Relaxed structures: Ba2SrAu

In Ba2SrAu, one Ba atom in 16 was replaced by Ca, Cs or La. All runs used one cell of 32 atoms, in which the atoms and the lattice relaxed.

Ba2SrAu (P4/mmm), relaxed in PBEsol:
{"group": "P4/mmm", "cell": {"a": 4.013, "c": 10.465}, "sites": [["Au", "1d", 0.5, 0.5, 0.5], ["Ba", "2g", 0, 0, 0.3253], ["Sr", "1c", 0.5, 0.5, 0]]}

Ba2SrAu (P4/mmm), relaxed in r2SCAN+D4:
{"group": "P4/mmm", "cell": {"a": 4.072, "c": 10.86}, "sites": [["Au", "1d", 0.5, 0.5, 0.5], ["Ba", "2g", 0, 0, 0.3275], ["Sr", "1c", 0.5, 0.5, 0]]}

Ba2SrAu (P4/mmm), relaxed in HISS:
{"group": "P4/mmm", "cell": {"a": 4.137, "c": 10.917}, "sites": [["Au", "1d", 0.5, 0.5, 0.5], ["Ba", "2g", 0, 0, 0.3261], ["Sr", "1c", 0.5, 0.5, 0]]}

Ba2SrAu (P4/mmm), relaxed in HSE06:
{"group": "P4/mmm", "cell": {"a": 4.124, "c": 10.877}, "sites": [["Au", "1d", 0.5, 0.5, 0.5], ["Ba", "2g", 0, 0, 0.3258], ["Sr", "1c", 0.5, 0.5, 0]]}

Ca substituting for Ba in Ba2SrAu (P4/mmm), 1 in 16, relaxed in r2SCAN:
{"group": "I4mm", "cell": {"a": 11.496, "c": 21.727}, "sites": [["Au", "8d", 0, 0.2411, 0.2476], ["Au", "8d", 0, 0.2504, 0.7495], ["Ba", "2a", 0, 0, 0.338], ["Ba", "2a", 0, 0, 0.6628], ["Ba", "2a", 0, 0, 0.835], ["Ba", "4b", 0, 0.5, 0.1654], ["Ba", "4b", 0, 0.5, 0.3368], ["Ba", "8c", 0.2464, 0.2464, 0.1626], ["Ba", "8c", 0.2493, 0.2493, 0.3354], ["Ca", "2a", 0, 0, 0.1697], ["Sr", "8d", 0, 0.2466, 0.0021], ["Sr", "8d", 0, 0.2521, 0.5003]]}

Ca substituting for Ba in Ba2SrAu (P4/mmm), 1 in 16, relaxed in PBEsol:
{"group": "I4mm", "cell": {"a": 11.294, "c": 20.856}, "sites": [["Au", "8d", 0, 0.2415, 0.248], ["Au", "8d", 0, 0.2501, 0.7494], ["Ba", "2a", 0, 0, 0.3398], ["Ba", "2a", 0, 0, 0.6614], ["Ba", "2a", 0, 0, 0.8363], ["Ba", "4b", 0, 0.5, 0.1639], ["Ba", "4b", 0, 0.5, 0.3379], ["Ba", "8c", 0.2469, 0.2469, 0.1612], ["Ba", "8c", 0.2495, 0.2495, 0.3368], ["Ca", "2a", 0, 0, 0.1683], ["Sr", "8d", 0, 0.2464, 0.0021], ["Sr", "8d", 0, 0.2522, 0.5002]]}

Ca substituting for Ba in Ba2SrAu (P4/mmm), 1 in 16, relaxed in r2SCAN+D4:
{"group": "I4mm", "cell": {"a": 11.453, "c": 21.627}, "sites": [["Au", "8d", 0, 0.2411, 0.2476], ["Au", "8d", 0, 0.2503, 0.7495], ["Ba", "2a", 0, 0, 0.3384], ["Ba", "2a", 0, 0, 0.6625], ["Ba", "2a", 0, 0, 0.8353], ["Ba", "4b", 0, 0.5, 0.1652], ["Ba", "4b", 0, 0.5, 0.337], ["Ba", "8c", 0.2465, 0.2465, 0.1623], ["Ba", "8c", 0.2493, 0.2493, 0.3357], ["Ca", "2a", 0, 0, 0.1694], ["Sr", "8d", 0, 0.2465, 0.0022], ["Sr", "8d", 0, 0.2521, 0.5003]]}

Ca substituting for Ba in Ba2SrAu (P4/mmm), 1 in 16, relaxed in HISS:
{"group": "I4mm", "cell": {"a": 11.639, "c": 21.742}, "sites": [["Au", "8d", 0, 0.2427, 0.2482], ["Au", "8d", 0, 0.2504, 0.7493], ["Ba", "2a", 0, 0, 0.3384], ["Ba", "2a", 0, 0, 0.6617], ["Ba", "2a", 0, 0, 0.8355], ["Ba", "4b", 0, 0.5, 0.1643], ["Ba", "4b", 0, 0.5, 0.3377], ["Ba", "8c", 0.2465, 0.2465, 0.1619], ["Ba", "8c", 0.2495, 0.2495, 0.3365], ["Ca", "2a", 0, 0, 0.168], ["Sr", "8d", 0, 0.2468, 0.0019], ["Sr", "8d", 0, 0.2517, 0.5004]]}

Ca substituting for Ba in Ba2SrAu (P4/mmm), 1 in 16, relaxed in HSE06:
{"group": "I4mm", "cell": {"a": 11.603, "c": 21.664}, "sites": [["Au", "8d", 0, 0.2425, 0.2481], ["Au", "8d", 0, 0.2504, 0.7493], ["Ba", "2a", 0, 0, 0.3386], ["Ba", "2a", 0, 0, 0.6615], ["Ba", "2a", 0, 0, 0.8356], ["Ba", "4b", 0, 0.5, 0.1642], ["Ba", "4b", 0, 0.5, 0.3378], ["Ba", "8c", 0.2463, 0.2463, 0.1616], ["Ba", "8c", 0.2495, 0.2495, 0.3366], ["Ca", "2a", 0, 0, 0.1682], ["Sr", "8d", 0, 0.2467, 0.0019], ["Sr", "8d", 0, 0.2519, 0.5004]]}

Cs substituting for Ba in Ba2SrAu (P4/mmm), 1 in 16, relaxed in r2SCAN:
{"group": "I4mm", "cell": {"a": 11.598, "c": 21.898}, "sites": [["Au", "8d", 0, 0.2503, 0.7503], ["Au", "8d", 0, 0.2606, 0.2535], ["Ba", "2a", 0, 0, 0.3281], ["Ba", "2a", 0, 0, 0.6649], ["Ba", "2a", 0, 0, 0.8356], ["Ba", "4b", 0, 0.5, 0.1633], ["Ba", "4b", 0, 0.5, 0.3364], ["Ba", "8c", 0.2489, 0.2489, 0.8376], ["Ba", "8c", 0.2493, 0.2493, 0.1661], ["Cs", "2a", 0, 0, 0.1528], ["Sr", "8d", 0, 0.2478, 0.5007], ["Sr", "8d", 0, 0.2558, 0.9966]]}

Cs substituting for Ba in Ba2SrAu (P4/mmm), 1 in 16, relaxed in PBEsol:
{"group": "I4mm", "cell": {"a": 11.379, "c": 21.024}, "sites": [["Au", "8d", 0, 0.2508, 0.7504], ["Au", "8d", 0, 0.2604, 0.2535], ["Ba", "2a", 0, 0, 0.3289], ["Ba", "2a", 0, 0, 0.6631], ["Ba", "2a", 0, 0, 0.8364], ["Ba", "4b", 0, 0.5, 0.1622], ["Ba", "4b", 0, 0.5, 0.3383], ["Ba", "8c", 0.2487, 0.2487, 0.1648], ["Ba", "8c", 0.2495, 0.2495, 0.8389], ["Cs", "2a", 0, 0, 0.1511], ["Sr", "8d", 0, 0.248, 0.5005], ["Sr", "8d", 0, 0.2548, 0.9968]]}

Cs substituting for Ba in Ba2SrAu (P4/mmm), 1 in 16, relaxed in r2SCAN+D4:
{"group": "I4mm", "cell": {"a": 11.553, "c": 21.8}, "sites": [["Au", "8d", 0, 0.2503, 0.7503], ["Au", "8d", 0, 0.2603, 0.2535], ["Ba", "2a", 0, 0, 0.3285], ["Ba", "2a", 0, 0, 0.6646], ["Ba", "2a", 0, 0, 0.8359], ["Ba", "4b", 0, 0.5, 0.163], ["Ba", "4b", 0, 0.5, 0.3366], ["Ba", "8c", 0.249, 0.249, 0.8378], ["Ba", "8c", 0.2491, 0.2491, 0.1658], ["Cs", "2a", 0, 0, 0.1527], ["Sr", "8d", 0, 0.2478, 0.5007], ["Sr", "8d", 0, 0.2557, 0.9967]]}

Cs substituting for Ba in Ba2SrAu (P4/mmm), 1 in 16, relaxed in HISS:
{"group": "I4mm", "cell": {"a": 11.751, "c": 21.877}, "sites": [["Au", "8d", 0, 0.2498, 0.7502], ["Au", "8d", 0, 0.2612, 0.2536], ["Ba", "2a", 0, 0, 0.3292], ["Ba", "2a", 0, 0, 0.6636], ["Ba", "2a", 0, 0, 0.8363], ["Ba", "4b", 0, 0.5, 0.1623], ["Ba", "4b", 0, 0.5, 0.3369], ["Ba", "8c", 0.2484, 0.2484, 0.8386], ["Ba", "8c", 0.25, 0.25, 0.6652], ["Cs", "2a", 0, 0, 0.1523], ["Sr", "8d", 0, 0.2479, 0.5006], ["Sr", "8d", 0, 0.2558, 0.9968]]}

Cs substituting for Ba in Ba2SrAu (P4/mmm), 1 in 16, relaxed in HSE06:
{"group": "I4mm", "cell": {"a": 11.715, "c": 21.811}, "sites": [["Au", "8d", 0, 0.2498, 0.7503], ["Au", "8d", 0, 0.2613, 0.2537], ["Ba", "2a", 0, 0, 0.3294], ["Ba", "2a", 0, 0, 0.6635], ["Ba", "2a", 0, 0, 0.8364], ["Ba", "4b", 0, 0.5, 0.1622], ["Ba", "4b", 0, 0.5, 0.3371], ["Ba", "8c", 0.2486, 0.2486, 0.8388], ["Ba", "8c", 0.2497, 0.2497, 0.6651], ["Cs", "2a", 0, 0, 0.1516], ["Sr", "8d", 0, 0.2478, 0.5006], ["Sr", "8d", 0, 0.256, 0.9967]]}

La substituting for Ba in Ba2SrAu (P4/mmm), 1 in 16, relaxed in r2SCAN:
{"group": "I4mm", "cell": {"a": 11.517, "c": 21.697}, "sites": [["Au", "8d", 0, 0.2368, 0.2456], ["Au", "8d", 0, 0.2495, 0.75], ["Ba", "2a", 0, 0, 0.3398], ["Ba", "2a", 0, 0, 0.6638], ["Ba", "2a", 0, 0, 0.837], ["Ba", "4b", 0, 0.5, 0.1653], ["Ba", "4b", 0, 0.5, 0.3362], ["Ba", "8c", 0.2481, 0.2481, 0.1621], ["Ba", "8c", 0.2493, 0.2493, 0.335], ["La", "2a", 0, 0, 0.172], ["Sr", "8d", 0, 0.2457, 0.0036], ["Sr", "8d", 0, 0.2522, 0.4999]]}

La substituting for Ba in Ba2SrAu (P4/mmm), 1 in 16, relaxed in PBEsol:
{"group": "I4mm", "cell": {"a": 11.311, "c": 20.853}, "sites": [["Au", "8d", 0, 0.2369, 0.2455], ["Au", "8d", 0, 0.2493, 0.7499], ["Ba", "2a", 0, 0, 0.3415], ["Ba", "2a", 0, 0, 0.6627], ["Ba", "2a", 0, 0, 0.8384], ["Ba", "4b", 0, 0.5, 0.1639], ["Ba", "4b", 0, 0.5, 0.337], ["Ba", "8c", 0.2491, 0.2491, 0.1608], ["Ba", "8c", 0.2497, 0.2497, 0.3363], ["La", "2a", 0, 0, 0.1706], ["Sr", "8d", 0, 0.2459, 0.0039], ["Sr", "8d", 0, 0.2521, 0.4999]]}

La substituting for Ba in Ba2SrAu (P4/mmm), 1 in 16, relaxed in r2SCAN+D4:
{"group": "I4mm", "cell": {"a": 11.473, "c": 21.595}, "sites": [["Au", "8d", 0, 0.2371, 0.2456], ["Au", "8d", 0, 0.2494, 0.7499], ["Ba", "2a", 0, 0, 0.34], ["Ba", "2a", 0, 0, 0.6635], ["Ba", "2a", 0, 0, 0.8372], ["Ba", "4b", 0, 0.5, 0.1651], ["Ba", "4b", 0, 0.5, 0.3364], ["Ba", "8c", 0.2482, 0.2482, 0.1619], ["Ba", "8c", 0.2494, 0.2494, 0.3352], ["La", "2a", 0, 0, 0.1716], ["Sr", "8d", 0, 0.2457, 0.0036], ["Sr", "8d", 0, 0.2522, 0.4999]]}

La substituting for Ba in Ba2SrAu (P4/mmm), 1 in 16, relaxed in HISS:
{"group": "I4mm", "cell": {"a": 11.652, "c": 21.718}, "sites": [["Au", "8d", 0, 0.2355, 0.2451], ["Au", "8d", 0, 0.25, 0.7503], ["Ba", "2a", 0, 0, 0.3398], ["Ba", "2a", 0, 0, 0.6632], ["Ba", "2a", 0, 0, 0.8384], ["Ba", "4b", 0, 0.5, 0.1645], ["Ba", "4b", 0, 0.5, 0.338], ["Ba", "8c", 0.247, 0.247, 0.1611], ["Ba", "8c", 0.2487, 0.2487, 0.3358], ["La", "2a", 0, 0, 0.1699], ["Sr", "8d", 0, 0.2457, 0.0036], ["Sr", "8d", 0, 0.252, 0.5001]]}

La substituting for Ba in Ba2SrAu (P4/mmm), 1 in 16, relaxed in HSE06:
{"group": "I4mm", "cell": {"a": 11.618, "c": 21.633}, "sites": [["Au", "8d", 0, 0.2353, 0.245], ["Au", "8d", 0, 0.2499, 0.7502], ["Ba", "2a", 0, 0, 0.3401], ["Ba", "2a", 0, 0, 0.6631], ["Ba", "2a", 0, 0, 0.8385], ["Ba", "4b", 0, 0.5, 0.1644], ["Ba", "4b", 0, 0.5, 0.338], ["Ba", "8c", 0.2471, 0.2471, 0.1609], ["Ba", "8c", 0.2489, 0.2489, 0.3359], ["La", "2a", 0, 0, 0.1702], ["Sr", "8d", 0, 0.2457, 0.0037], ["Sr", "8d", 0, 0.252, 0.5]]}
